Crystal record: Pt12GaPbAl2 (I4/mmm)

Pt12GaPbAl2 was built from Pt6InAl (P4/mmm) by replacing In by Pb, then replacing 50% of the Pb by Ga in an ordered pattern.

How was it computed?
Structure relaxed by r2SCAN in the program VASP. Relaxed separately: PBEsol (VASP), the machine-learned potential MACE-MPA-0 and mBEEF (VASP).

Computing times, on virtual CPUs of a shared Intel Xeon server
Method | k-points | One run
r2SCAN (VASP) | 6×6×6 | 3.3 min on 4 CPUs
PBEsol (VASP) | 6×6×6 | 4.9 min on 2 CPUs
revTPSS (VASP) | 6×6×6 | 2.1 min on 8 CPUs
mBEEF (VASP) | 6×6×6 | 2.8 min on 6 CPUs
MACE-MPA-0 | n/a | under 1 s on 1 CPU
One run is the wall time to compute the 16-atom cell from scratch, at fixed geometry with those k-points, plus any analysis of its bands, orbitals and charges, which differs between methods.

Optical values are for the mean permittivity over polarisations, from direct transitions, broadened by 0.1 eV or more, and lack excitons, local fields and phonons. They have a k-mesh of their own (8×8×8), which can leave them a few per cent off. Free electrons have Gaussian fillings of 0.2 eV here, and an assumed damping of 0.1 eV. In tests on known metals, the reflectance of orange or red light was typically 5 points off, but up to 30 in coloured ones such as copper and gold. In tests on known crystals, the index and extinction at 193 nm were typically 0.1 off, and at times 0.6. mBEEF is a meta-GGA that was fitted to molecules, solids and adsorption together. The density of states is a broadened average over interpolated bands, and can be 20% or more from the value at the Fermi level itself.

What does the calculation predict?
Property | r2SCAN | PBEsol | MACE-MPA-0 | mBEEF
Formation energy (eV/atom) | −0.502 | −0.484 | −0.474 | n/a
Volume per atom (Å³) | 15.42 | 15.16 | 15.82 | 14.79
Reflectance at 589 nm (%) | 61.6 | 62.7 | n/a | n/a
Refractive index at 589 nm | 4.80 | 4.80 | n/a | n/a
Extinction coefficient at 193 nm | 1.76 | 1.81 | n/a | n/a
Bulk modulus (GPa) | n/a | 238 | 215 | n/a
Density of states within 0.4 eV of E_F (states/eV per atom) | 0.53 | 0.53 | n/a | 0.47
Shear modulus (GPa) | n/a | 83 | 57 | n/a

It has no band gap in r2SCAN, and the states at the Fermi level are mainly Pt d.

What is known of its stability?
At 0 K, PBEsol finds no imaginary vibration at the zone centre. Its r2SCAN energy of mixing from Pt6PbAl and Pt6GaAl in the P4/mmm structure is +14 meV/atom.

Where are the atoms?
data_Pt12GaPbAl2
_symmetry_space_group_name_H-M 'I4/mmm'
_symmetry_Int_Tables_number 139
_cell_length_a 5.59
_cell_length_b 5.59
_cell_length_c 15.795
_cell_angle_alpha 90
_cell_angle_beta 90
_cell_angle_gamma 90
loop_
_atom_site_label
_atom_site_fract_x
_atom_site_fract_y
_atom_site_fract_z
Al1 0 0 0.2532
Ga1 0 0 0
Pb1 0 0 0.5
Pt1 0 0.5 0
Pt2 0 0.5 0.25
Pt3 0.2451 0.2451 0.131